Relaxed structures: Cd5S3SeTe

Films of Cd5S3SeTe with (11-20) faces were cut to different thicknesses. Each has the bulk's composition, and bare surfaces. Indices refer to the conventional cell of the ordered crystal (R3m). The in-plane lattice was held at the bulk's, and all atoms relaxed.

Cd5S3SeTe (R3m), relaxed in PBEsol (Quantum ESPRESSO):
{"group": "R3m", "cell": {"a": 4.249, "c": 52.28}, "sites": [["Cd", "3a", 0, 0, 0.2066], ["Cd", "3a", 0, 0, 0.395], ["Cd", "3a", 0, 0, 0.6029], ["Cd", "3a", 0, 0, 0.796], ["Cd", "3a", 0, 0, 0.999], ["S", "3a", 0, 0, 0.3467], ["S", "3a", 0, 0, 0.5544], ["S", "3a", 0, 0, 0.9505], ["Se", "3a", 0, 0, 0.7461], ["Te", "3a", 0, 0, 0.1528]]}

The (11-20) surface of Cd5S3SeTe (R3m), 6.4 Å film, relaxed in PBEsol (Quantum ESPRESSO):
30
Lattice="17.5988 0.0006 0 -1.0261 7.2877 0 0 0 17.2477" pbc="T T F"
Te 7.298 4.859 6.049
Se 3.943 1.79 6.267
S 11.591 0.356 6.471
S 14.564 3.236 6.475
S -0.032 6.095 6.466
Cd 6.396 2.367 6.759
Cd 9.862 5.319 6.941
Cd 2.315 6.668 6.925
Cd 13.924 0.922 6.983
Cd 16.903 3.791 6.987
Te 7.923 1.03 8.624
Cd 10.727 1.386 8.624
S 0.563 2.356 8.624
Cd 3.11 2.664 8.624
S 11.11 3.934 8.624
Cd 13.654 4.257 8.624
Se 3.709 5.265 8.624
Cd 6.38 5.561 8.624
S 14.149 6.778 8.624
Cd -0.918 7.112 8.624
Cd 13.924 0.922 10.265
Cd 16.903 3.791 10.261
Cd 9.862 5.319 10.307
Cd 2.315 6.668 10.323
Cd 6.396 2.367 10.489
S 11.591 0.356 10.777
S 14.564 3.236 10.773
S -0.032 6.095 10.781
Se 3.943 1.79 10.981
Te 7.298 4.859 11.198

The (11-20) surface of Cd5S3SeTe (R3m), 8.5 Å film, relaxed in PBEsol (Quantum ESPRESSO):
40
Lattice="17.5988 0.0006 0 -1.0261 7.2877 0 0 0 19.3715" pbc="T T F"
Te 7.366 4.809 5.856
Se 3.97 1.766 6.189
S 11.606 0.361 6.5
S 14.591 3.216 6.49
S -0.065 6.082 6.475
Cd 6.382 2.427 6.825
Cd 2.245 6.723 7.041
Cd 9.793 5.365 7.063
Cd 13.892 0.962 7.182
Cd 16.878 3.816 7.181
Cd 6.223 5.675 8.238
Cd 3.067 2.743 8.434
Cd 10.638 1.484 8.504
Cd 13.582 4.338 8.481
Cd -0.989 7.178 8.52
Te 7.862 1.07 8.703
S 0.562 2.381 8.75
S 11.07 3.999 8.711
Se 3.634 5.313 8.699
S 14.105 6.819 8.785
S 14.618 3.175 10.587
S 0.049 6.025 10.622
S 11.583 0.355 10.66
Se 4.147 1.669 10.672
Te 7.349 4.714 10.669
Cd 14.095 0.695 10.89
Cd -0.476 3.534 10.851
Cd 10.125 5.128 10.868
Cd 2.554 6.386 10.938
Cd 6.737 2.031 11.134
Cd 17.391 0.172 12.19
Cd 13.379 4.606 12.189
Cd 10.306 1.721 12.308
Cd 2.758 3.08 12.331
Cd 5.869 6.071 12.546
S 0.448 2.438 12.896
S 11.093 4.004 12.872
S 14.078 6.86 12.881
Se 3.457 5.41 13.183
Te 7.879 1.165 13.515
